Ni2AuIn (P4/mmm)

This crystal was derived from Pd2AuIn (P4/mmm) by replacing Pd by Ni.

The geometry is from r2SCAN (our DFT code, 500 eV cutoff) under symmetry constraints. Values from PBEsol (our DFT code) follow a separate relaxation.

Computing times, on virtual CPUs of a shared AMD EPYC server
Method | k-points | One run
r2SCAN (our DFT code) | 8×8×9 | 24 s on 1 CPU
PBEsol (our DFT code) | 8×8×9 | 18 s on 1 CPU
LAK (VASP) | 8×8×9 | not given
HSE06 (our DFT code) | 7×7×7 | 39 s on 2 CPUs
RPA@r2SCAN (VASP) | n/a | not given
PBEsol+DMFT (w2dynamics) | 16×16×16 | not given
One run is the wall time to compute the 4-atom cell from scratch, at fixed geometry with those k-points, plus any analysis of its bands, orbitals and charges, which differs between methods. The RPA's time for a cell covers about twenty starts of its program, on the primitive cell and several k-meshes, which count as one run. DMFT's k-points and times are for primitive cells, which can have fewer atoms, and one run covers its bands and all the iterations of its loop.

The properties listed below are for a state with no moment on Ni. The plasma energy is the unscreened one, from the bands' slopes on the Fermi surface, which was sampled on a fine grid of its own, and not on the k-mesh. It is not the plasmon's energy, which is shifted by transitions between bands. Among metals that have been measured, Drude fits to optical data mostly come within 10% of such values for simple and noble metals. They are up to about 40% lower for transition metals and their compounds, and lower still for strongly correlated ones. The mean over directions is a root mean square. Spin-orbit coupling can matter with Au: in tests on metals with 5d elements, it lowered the plasma energy by 5% typically and 17% at most. The resistivity is only the part that phonons cause in a perfect, ordered crystal, by the Boltzmann equation with harmonic phonons and no thermal expansion. In tests, half of 74 compounds measured 1.1 to 2 times r2SCAN's value, or 1.2 to 2.1 times PBEsol's, in part from their defects. A quarter measured more, carbides often several times as much, and a few about a third less than was computed. Spin-orbit coupling is left out, and can matter with Au: in tests with Ta, W, Re, Ir and Pt, leaving it out put the resistivity 4 to 36% low. The mean over directions is the inverse of the mean conductivity, and is near a polycrystal's value.

Method | Formation energy (eV/atom) | Volume per atom (Å³) | Resistivity from phonons at 300 K (mean over directions), in μΩ cm | Drude plasma energy (mean over directions), in eV
r2SCAN | −0.094 | 14.36 | n/a | 3.56
PBEsol | −0.128 | 14.15 | 11.0 | 3.53

It has no band gap in r2SCAN, and the states at the Fermi level are mainly Ni d. It has none in HSE06 either. Dynamical mean-field theory (PBEsol+DMFT in w2dynamics; U = 8.5 eV and J = 0.93 eV on Ni d) describes the paramagnet at 600 K. Such results depend on U and J. The paramagnet is a Fermi liquid. It has a mass enhancement of 1.5 and no large unscreened d moment.

At 0 K, r2SCAN finds an imaginary vibration in a supercell of 576 atoms, which may only come from too few k-points, though PBEsol finds no imaginary vibration in a supercell of 144 atoms. The RPA's numerical error is about 5 meV per atom in a crystal with a clear gap and 15 in one without, or at times three times that, so it doesn't resolve smaller differences. Its formation energies count from magnetic elements whose own energies can be 0.1 to 0.2 eV per atom off. In RPA@r2SCAN (VASP), at the r2SCAN geometry, this crystal's formation energy from the elements is −0.125 eV/atom.

The crystal is tetragonal (P4/mmm). Its primitive cell in extended XYZ format, in Å:
4
Lattice="3.9993 0 0 0 3.9993 0 0 0 3.5923" pbc="T T T"
Ni 0 2 1.796
Ni 2 0 1.796
In 2 2 0
Au 0 0 0